Computed properties of FeNi2Br6 (C2/m)

The starting structure is that of NiBr2 (R-3m), with 1/3 of the Ni replaced by Fe in one ordered arrangement.

The geometry is from rev-vdW-DF2 (VASP, 450 eV cutoff) under symmetry constraints.

Computing times, on virtual CPUs of a shared server
Method | k-points | One run
rev-vdW-DF2 (VASP) | 7×7×7 | 4.5 min on 16 CPUs
One run is the wall time to compute the 9-atom cell from scratch, at fixed geometry with those k-points, plus any analysis of its bands, orbitals and charges, which differs between methods.

rev-vdW-DF2 often misses the gap of magnetic compounds like this one. The formation energy's elemental references include the Br2 molecule. The spins were started parallel, and another order may lie lower.

data_FeNi2Br6
_symmetry_space_group_name_H-M 'C2/m'
_symmetry_Int_Tables_number 12
_cell_length_a 12.403
_cell_length_b 3.653
_cell_length_c 10.442
_cell_angle_alpha 90
_cell_angle_beta 115.91
_cell_angle_gamma 90
loop_
_atom_site_label
_atom_site_fract_x
_atom_site_fract_y
_atom_site_fract_z
Fe1 0 0.5 0
Ni1 0.1685 0 0.3353
Br1 0.5085 0 0.2513
Br2 0.1658 0 0.0888
Br3 0.1749 0 0.5803

Fe has 6 Br at 2.58 to 2.60 Å; Ni has 6 Br at 2.52 to 2.56 Å.

Property | rev-vdW-DF2
Formation energy (eV/atom) | −0.604
Spin moment per atom (μB) | 0.89
Volume per atom (Å³) | 23.64

It has no band gap in rev-vdW-DF2.